Relaxed structures: VRuGa

Films of VRuGa were cut with (100) or (110) faces. Each has the bulk's composition, and bare surfaces. The in-plane lattice was held at the bulk's, and all atoms relaxed.

VRuGa (I4mm), relaxed in r2SCAN:
{"group": "I4mm", "cell": {"a": 3.015, "c": 8.917}, "sites": [["Ga", "2a", 0, 0, 0.327], ["Ru", "2a", 0, 0, 0.6513], ["V", "2a", 0, 0, 0.0004]]}

VRuGa (I4mm), relaxed in PBEsol:
{"group": "I4mm", "cell": {"a": 3.005, "c": 8.847}, "sites": [["Ga", "2a", 0, 0, 0.327], ["Ru", "2a", 0, 0, 0.6517], ["V", "2a", 0, 0, 0.9999]]}

The (100) surface of VRuGa (I4mm), 10.5 Å film, relaxed in r2SCAN:
21
Lattice="8.9154 0 0 0 3.0148 0 0 0 22.0149" pbc="T T F"
Ga 7.421 1.507 6.131
Ru 0.919 1.507 6.593
V 4.709 1.507 6.89
Ga 2.718 0 7.646
Ru 6.194 0 7.971
V 8.857 0 8.031
V 4.383 1.507 9.235
Ru 1.471 1.507 9.522
Ga 7.342 1.507 9.702
V 0.089 0 11.007
Ga 2.997 0 11.007
Ru 5.626 0 11.007
Ga 7.342 1.507 12.313
Ru 1.471 1.507 12.493
V 4.383 1.507 12.78
Ru 6.194 0 14.044
V 8.857 0 13.984
Ga 2.718 0 14.369
V 4.709 1.507 15.125
Ru 0.919 1.507 15.421
Ga 7.421 1.507 15.884

The (100) surface of VRuGa (I4mm), 10.5 Å film, relaxed in PBEsol:
21
Lattice="8.8466 0 0 0 3.005 0 0 0 22.0149" pbc="T T F"
Ga 7.354 1.502 6.147
Ru 0.923 1.502 6.61
V 4.674 1.502 6.893
Ga 2.705 0 7.665
Ru 6.134 0 7.997
V 8.779 0 8.043
V 4.344 1.502 9.244
Ru 1.453 1.502 9.526
Ga 7.296 1.502 9.7
V 0.091 0 11.007
Ga 2.98 0 11.007
Ru 5.599 0 11.007
Ga 7.296 1.502 12.315
Ru 1.453 1.502 12.489
V 4.344 1.502 12.77
Ru 6.134 0 14.018
V 8.779 0 13.972
Ga 2.705 0 14.35
V 4.674 1.502 15.122
Ru 0.923 1.502 15.405
Ga 7.354 1.502 15.868

The (110) surface of VRuGa (I4mm), 10.6 Å film, relaxed in r2SCAN:
15
Lattice="4.9412 0.0086 0 -1.8461 3.8432 0 0 0 21.4993" pbc="T T F"
Ga 1.416 0.68 6.174
V 3.941 1.893 6.556
Ru 1.883 3.269 6.615
V 0.025 0.012 8.57
Ru 2.809 1.349 8.61
Ga 0.479 2.595 8.632
Ga 1.378 0.662 10.75
V 4.005 1.924 10.75
Ru 1.899 3.277 10.75
V 0.025 0.012 12.929
Ru 2.809 1.349 12.889
Ga 0.479 2.595 12.868
V 3.941 1.893 14.944
Ru 1.883 3.269 14.884
Ga 1.416 0.68 15.325

The (110) surface of VRuGa (I4mm), 10.6 Å film, relaxed in PBEsol:
15
Lattice="4.9072 -0.0001 0 -1.8401 3.8307 0 0 0 21.4993" pbc="T T F"
Ga 1.406 0.675 6.192
V 3.912 1.879 6.567
Ru 1.853 3.247 6.637
V 0.033 0.016 8.583
Ru 2.786 1.338 8.618
Ga 0.467 2.582 8.641
Ga 1.372 0.659 10.75
V 3.984 1.914 10.75
Ru 1.877 3.259 10.75
V 0.033 0.016 12.916
Ru 2.786 1.338 12.881
Ga 0.467 2.582 12.859
V 3.912 1.879 14.932
Ru 1.853 3.247 14.862
Ga 1.406 0.675 15.307
